Relaxed structures: Nb2RuNiSn2

In Nb2RuNiSn2, every Ru atom was replaced by Fe or Os. Each began in the structure of Nb2RuNiSn2, and the atoms and the lattice relaxed within its symmetry.

Nb2FeNiSn2 (I-42d), relaxed in r2SCAN:
{"group": "I-42d", "cell": {"a": 5.955, "c": 11.897}, "sites": [["Fe", "4b", 0, 0, 0.5], ["Nb", "8d", 0.2377, 0.75, 0.625], ["Ni", "4a", 0, 0, 0], ["Sn", "8d", 0.2449, 0.25, 0.125]]}

Nb2OsNiSn2 (I-42d), relaxed in PBEsol:
{"group": "I-42d", "cell": {"a": 6.075, "c": 12.103}, "sites": [["Nb", "8d", 0.2473, 0.75, 0.625], ["Ni", "4a", 0, 0, 0], ["Os", "4b", 0, 0, 0.5], ["Sn", "8d", 0.2343, 0.25, 0.125]]}

Nb2OsNiSn2 (I-42d), relaxed in r2SCAN+rVV10:
{"group": "I-42d", "cell": {"a": 6.093, "c": 12.144}, "sites": [["Nb", "8d", 0.247, 0.75, 0.625], ["Ni", "4a", 0, 0, 0], ["Os", "4b", 0, 0, 0.5], ["Sn", "8d", 0.2346, 0.25, 0.125]]}
